Computed properties of Mo2Ta2S3Te5 (P3m1)

This crystal was modelled from Mo2V2S3Te5 (P3m1; itself made from MoTe2 by substitution) by replacing V by Ta.

Structure relaxed by r2SCAN+rVV10 in our DFT code. Also run on that structure: the hybrid HSE06 (our DFT code). Relaxed separately: rVV10 (our DFT code).

Computing times, on virtual CPUs of a shared AMD EPYC server
Method | k-points | One run
r2SCAN+rVV10 (our DFT code) | 10×10×1 | 2.5 min on 2 CPUs
r2SCAN+rVV10 (VASP) | 10×10×1 | not given
rVV10 (our DFT code) | 10×10×1 | 2.3 min on 1 CPU
r2SCAN (our DFT code) | 10×10×1 | 1.7 min on 1 CPU
HSE06 (our DFT code) | 10×10×1 | 5.2 min on 12 CPUs
One run is the wall time to compute the 12-atom cell from scratch, at fixed geometry with those k-points, plus any analysis of its bands, orbitals and charges, which differs between methods.

r2SCAN+rVV10 tends to overstate a metal's moments. The formation energy's elemental references include the S8 molecule. HSE06 tends to make a metal's bands too wide and its moments too large, so a GGA is often nearer to measurement. The density of states is a broadened average over interpolated bands, and can be 20% or more from the value at the Fermi level itself. The spins were started parallel, and another order may lie lower.

Property | Method and value
Formation energy (eV/atom) | r2SCAN+rVV10 gives −0.580, rVV10 gives −0.453
Spin moment per atom (μB) | r2SCAN+rVV10 gives 0.12, HSE06 gives 0.13, rVV10 gives 0.07
Volume per atom (Å³) | r2SCAN+rVV10 gives 23.31, rVV10 gives 24.03
Density of states within 0.4 eV of E_F (states/eV per atom) | r2SCAN+rVV10 gives 0.35, HSE06 gives 0.23, rVV10 gives 0.48

It has no band gap in r2SCAN+rVV10, and the states at the Fermi level are mainly Ta d and Te p. It has none in HSE06 either. VdW-DF2 in the program VASP disagrees on the volume per atom, giving 26.59 Å³.

The crystal is trigonal (P3m1). Its primitive cell in fractional coordinates:
a, b, c = 3.466, 3.466, 26.887 Å; α, β, γ = 90°, 90°, 120°
S 0.3333 0.6667 0.4409
S 0.6667 0.3333 0.688
S 0.3333 0.6667 0.9291
Ta 0.3333 0.6667 0.1185
Ta 0.3333 0.6667 0.6344
Mo 0.6667 0.3333 0.3877
Mo 0.6667 0.3333 0.8762
Te 0.3333 0.6667 0.3189
Te 0.6667 0.3333 0.0478
Te 0.6667 0.3333 0.1894
Te 0.3333 0.6667 0.8072
Te 0.6667 0.3333 0.5619